Relaxed structures: CaSe2

A uniaxial stress strained CaSe2 along [001]. Positive strain is tensile. The atoms and the rest of the lattice relaxed, so that the only stress is the imposed one.

CaSe2 (I4/mmm), unstable to distortion according to a learned potential, relaxed in rVV10 (our DFT code):
{"group": "I4/mmm", "cell": {"a": 3.964, "c": 10.246}, "sites": [["Ca", "2b", 0, 0, 0.5], ["Se", "4e", 0, 0, 0.1218]]}

CaSe2 (I4/mmm), unstable to distortion according to a learned potential, relaxed in r2SCAN+rVV10 (our DFT code):
{"group": "I4/mmm", "cell": {"a": 3.936, "c": 10.224}, "sites": [["Ca", "2b", 0, 0, 0.5], ["Se", "4e", 0, 0, 0.1189]]}

CaSe2 (I4/mmm), unstable to distortion according to a learned potential, relaxed in PBEsol+D3 (SIESTA):
{"group": "I4/mmm", "cell": {"a": 3.855, "c": 9.719}, "sites": [["Ca", "2b", 0, 0, 0.5], ["Se", "4e", 0, 0, 0.1291]]}

CaSe2 (I4/mmm), +1% uniaxial strain along [001], relaxed in PBE+D3(BJ) (Quantum ESPRESSO):
{"group": "I4/mmm", "cell": {"a": 3.903, "c": 10.0}, "sites": [["Ca", "2b", 0, 0, 0.5], ["Se", "4e", 0, 0, 0.123]]}

CaSe2 (I4/mmm), +1% uniaxial strain along [001], relaxed in rVV10 (our DFT code):
{"group": "I4/mmm", "cell": {"a": 3.963, "c": 10.348}, "sites": [["Ca", "2b", 0, 0, 0.5], ["Se", "4e", 0, 0, 0.1206]]}

CaSe2 (I4/mmm), +1% uniaxial strain along [001], relaxed in r2SCAN+rVV10 (our DFT code):
{"group": "I4/mmm", "cell": {"a": 3.936, "c": 10.33}, "sites": [["Ca", "2b", 0, 0, 0.5], ["Se", "4e", 0, 0, 0.1178]]}

CaSe2 (I4/mmm), +1% uniaxial strain along [001], relaxed in PBEsol+D3 (SIESTA):
{"group": "I4/mmm", "cell": {"a": 3.854, "c": 9.816}, "sites": [["Ca", "2b", 0, 0, 0.5], ["Se", "4e", 0, 0, 0.1279]]}

CaSe2 (I4/mmm), +2% uniaxial strain along [001], relaxed in PBE+D3(BJ) (Quantum ESPRESSO):
{"group": "I4/mmm", "cell": {"a": 3.903, "c": 10.099}, "sites": [["Ca", "2b", 0, 0, 0.5], ["Se", "4e", 0, 0, 0.1219]]}

CaSe2 (I4/mmm), +2% uniaxial strain along [001], relaxed in rVV10 (our DFT code):
{"group": "I4/mmm", "cell": {"a": 3.963, "c": 10.451}, "sites": [["Ca", "2b", 0, 0, 0.5], ["Se", "4e", 0, 0, 0.1195]]}

CaSe2 (I4/mmm), +2% uniaxial strain along [001], relaxed in r2SCAN+rVV10 (our DFT code):
{"group": "I4/mmm", "cell": {"a": 3.936, "c": 10.432}, "sites": [["Ca", "2b", 0, 0, 0.5], ["Se", "4e", 0, 0, 0.1166]]}

CaSe2 (I4/mmm), +2% uniaxial strain along [001], relaxed in PBEsol+D3 (SIESTA):
{"group": "I4/mmm", "cell": {"a": 3.855, "c": 9.913}, "sites": [["Ca", "2b", 0, 0, 0.5], ["Se", "4e", 0, 0, 0.1267]]}

CaSe2 (I4/mmm), +3% uniaxial strain along [001], relaxed in PBE+D3(BJ) (Quantum ESPRESSO):
{"group": "I4/mmm", "cell": {"a": 3.904, "c": 10.198}, "sites": [["Ca", "2b", 0, 0, 0.5], ["Se", "4e", 0, 0, 0.1207]]}

CaSe2 (I4/mmm), +3% uniaxial strain along [001], relaxed in rVV10 (our DFT code):
{"group": "I4/mmm", "cell": {"a": 3.962, "c": 10.553}, "sites": [["Ca", "2b", 0, 0, 0.5], ["Se", "4e", 0, 0, 0.1183]]}

CaSe2 (I4/mmm), +3% uniaxial strain along [001], relaxed in r2SCAN+rVV10 (our DFT code):
{"group": "I4/mmm", "cell": {"a": 3.936, "c": 10.534}, "sites": [["Ca", "2b", 0, 0, 0.5], ["Se", "4e", 0, 0, 0.1155]]}

CaSe2 (I4/mmm), +3% uniaxial strain along [001], relaxed in PBEsol+D3 (SIESTA):
{"group": "I4/mmm", "cell": {"a": 3.855, "c": 10.011}, "sites": [["Ca", "2b", 0, 0, 0.5], ["Se", "4e", 0, 0, 0.1255]]}

CaSe2 (I4/mmm), +3% uniaxial strain along [001], other dimensions held, relaxed in PBE+D3(BJ) (Quantum ESPRESSO):
{"group": "I4/mmm", "cell": {"a": 3.903, "c": 10.198}, "sites": [["Ca", "2b", 0, 0, 0.5], ["Se", "4e", 0, 0, 0.1207]]}

CaSe2 (I4/mmm), +3% uniaxial strain along [001], other dimensions held, relaxed in rVV10 (our DFT code):
{"group": "I4/mmm", "cell": {"a": 3.964, "c": 10.553}, "sites": [["Ca", "2b", 0, 0, 0.5], ["Se", "4e", 0, 0, 0.1183]]}

CaSe2 (I4/mmm), +3% uniaxial strain along [001], other dimensions held, relaxed in r2SCAN+rVV10 (our DFT code):
{"group": "I4/mmm", "cell": {"a": 3.936, "c": 10.534}, "sites": [["Ca", "2b", 0, 0, 0.5], ["Se", "4e", 0, 0, 0.1155]]}

CaSe2 (I4/mmm), +3% uniaxial strain along [001], other dimensions held, relaxed in PBEsol+D3 (SIESTA):
{"group": "I4/mmm", "cell": {"a": 3.855, "c": 10.011}, "sites": [["Ca", "2b", 0, 0, 0.5], ["Se", "4e", 0, 0, 0.1255]]}
